Relaxed structures: Sc3Ru2IrAl3

One point defect at a time was put into Sc3Ru2IrAl3: Sc vacancy; Ru vacancy. The perfect cell has 27 atoms. Its lattice was held, and the atoms relaxed.

Sc3Ru2IrAl3 (P-62m), relaxed in PBEsol (our DFT code):
{"group": "P-62m", "cell": {"a": 6.758, "c": 3.793}, "sites": [["Al", "3f", 0, 0.2506, 0], ["Ir", "1b", 0, 0, 0.5], ["Ru", "2c", "1/3", "2/3", 0], ["Sc", "3g", 0, 0.5882, 0.5]]}

Sc3Ru2IrAl3 (P-62m), relaxed in SOGGA (VASP):
{"group": "P-62m", "cell": {"a": 6.743, "c": 3.796}, "sites": [["Al", "3f", 0, 0.2499, 0], ["Ir", "1b", 0, 0, 0.5], ["Ru", "2c", "1/3", "2/3", 0], ["Sc", "3g", 0, 0.5877, 0.5]]}

A neutral Sc vacancy in Sc3Ru2IrAl3 (P-62m), 27-atom cell, relaxed in r2SCAN (our DFT code):
26
Lattice="6.7318 0 3.884 -3.3659 5.8299 3.884 -3.3659 -5.8299 3.884" pbc="T T T"
Al -1.58 0 1.856
Sc -1.391 -2.349 3.915
Ir 0 0 3.889
Sc 2.719 0 3.883
Sc -1.391 2.349 3.915
Al -2.558 -4.446 5.711
Al -2.558 4.446 5.711
Ru -0.088 -3.842 5.826
Ru -3.304 -2.038 5.833
Ru 3.412 -1.843 5.831
Ru 3.412 1.843 5.831
Ru -3.304 2.038 5.833
Ru -0.088 3.842 5.826
Al 0.79 -1.406 5.913
Al 0.79 1.406 5.913
Al -1.694 0 6.01
Sc 1.966 -3.424 7.671
Sc 1.966 3.424 7.671
Sc -1.371 -2.476 7.831
Sc 2.845 0 7.838
Sc -1.371 2.476 7.831
Ir 0.032 0 7.932
Al -1.844 0 9.602
Al 0.922 -1.541 9.711
Al 0.922 1.541 9.711
Ir -0.011 0 11.462

A neutral Sc vacancy in Sc3Ru2IrAl3 (P-62m), 27-atom cell, relaxed in PBEsol (our DFT code):
26
Lattice="6.7577 0 3.7929 -3.3788 5.8523 3.7929 -3.3788 -5.8523 3.7929" pbc="T T T"
Al -1.625 0 1.839
Sc -1.336 -2.288 3.811
Ir 0.076 0 3.768
Sc 2.774 0 3.779
Sc -1.336 2.288 3.811
Al -2.547 -4.48 5.466
Al -2.547 4.48 5.466
Ru -0.108 -3.799 5.65
Ru -3.269 -2.068 5.692
Ru -3.269 2.068 5.692
Ru -0.108 3.799 5.65
Ru 3.406 -1.86 5.754
Al 0.81 -1.391 5.808
Al 0.81 1.391 5.808
Ru 3.406 1.86 5.754
Al -1.708 0 5.92
Sc 1.937 -3.438 7.506
Sc 1.937 3.438 7.506
Sc -1.357 -2.509 7.668
Sc 2.847 0 7.709
Sc -1.357 2.509 7.668
Ir 0.032 0 7.816
Al -2.02 0 9.224
Al 0.991 -1.554 9.558
Al 0.991 1.554 9.558
Ir -0.216 0 11.108

A neutral Sc vacancy in Sc3Ru2IrAl3 (P-62m), 27-atom cell, relaxed in SOGGA (VASP):
26
Lattice="6.7428 0 3.7963 -3.3714 5.8395 3.7963 -3.3714 -5.8395 3.7963" pbc="T T T"
Al -1.631 0 1.857
Ir 0.147 0 3.728
Sc -1.292 -2.243 3.805
Sc 2.837 0 3.757
Sc -1.292 2.243 3.805
Al -2.543 -4.487 5.379
Al -2.543 4.487 5.379
Ru -0.122 -3.756 5.633
Ru -0.122 3.756 5.633
Ru -3.233 -2.065 5.714
Ru -3.233 2.065 5.714
Ru 3.393 -1.873 5.811
Al 0.819 -1.36 5.818
Al 0.819 1.36 5.818
Ru 3.393 1.873 5.811
Al -1.666 0 5.93
Sc 1.902 -3.388 7.564
Sc 1.902 3.388 7.564
Sc -1.342 -2.518 7.69
Sc -1.342 2.518 7.69
Sc 2.842 0 7.753
Ir 0.041 0 7.861
Al -2.132 0 9.078
Al 1.014 -1.514 9.652
Al 1.014 1.514 9.652
Ir -0.412 0 11.04

A neutral Ru vacancy in Sc3Ru2IrAl3 (P-62m), 27-atom cell, relaxed in r2SCAN (our DFT code):
{"group": "R3", "cell": {"a": 11.66, "c": 11.652}, "sites": [["Al", "9b", 0.0755, 0.5777, 0.1672], ["Al", "9b", 0.0777, 0.5814, 0.8293], ["Al", "9b", 0.0785, 0.8297, 0.8365], ["Ir", "9b", 0.0099, 0.6742, 0.333], ["Ru", "3a", 0, 0, 0.1602], ["Ru", "3a", 0, 0, 0.8416], ["Ru", "9b", 0.0005, 0.3372, 0.5], ["Sc", "9b", 0.1886, 0.4704, 0.3378], ["Sc", "9b", 0.194, 0.4689, 0.9934], ["Sc", "9b", 0.1958, 0.4673, 0.6688]]}

A neutral Ru vacancy in Sc3Ru2IrAl3 (P-62m), 27-atom cell, relaxed in PBEsol (our DFT code):
{"group": "R3", "cell": {"a": 11.705, "c": 11.379}, "sites": [["Al", "9b", 0.0791, 0.5786, 0.8344], ["Al", "9b", 0.0798, 0.5805, 0.4958], ["Al", "9b", 0.0804, 0.8324, 0.5029], ["Ir", "9b", 0.0084, 0.674, 0.9998], ["Ru", "3a", 0, 0, 0.5087], ["Ru", "3a", 0, 0, 0.826], ["Ru", "9b", 0.001, 0.3359, 0.1667], ["Sc", "9b", 0.19, 0.4693, 0.0046], ["Sc", "9b", 0.1945, 0.4689, 0.6604], ["Sc", "9b", 0.1959, 0.4666, 0.335]]}

A neutral Ru vacancy in Sc3Ru2IrAl3 (P-62m), 27-atom cell, relaxed in SOGGA (VASP):
{"group": "R3", "cell": {"a": 11.679, "c": 11.389}, "sites": [["Al", "9b", 0.0794, 0.5789, 0.1676], ["Al", "9b", 0.0798, 0.5808, 0.8288], ["Al", "9b", 0.0802, 0.8319, 0.8365], ["Ir", "9b", 0.0089, 0.6743, 0.3331], ["Ru", "3a", 0, 0, 0.1588], ["Ru", "3a", 0, 0, 0.8425], ["Ru", "9b", 0.0007, 0.336, 0.5001], ["Sc", "9b", 0.1902, 0.47, 0.3378], ["Sc", "9b", 0.1946, 0.4696, 0.9941], ["Sc", "9b", 0.1955, 0.4662, 0.6681]]}
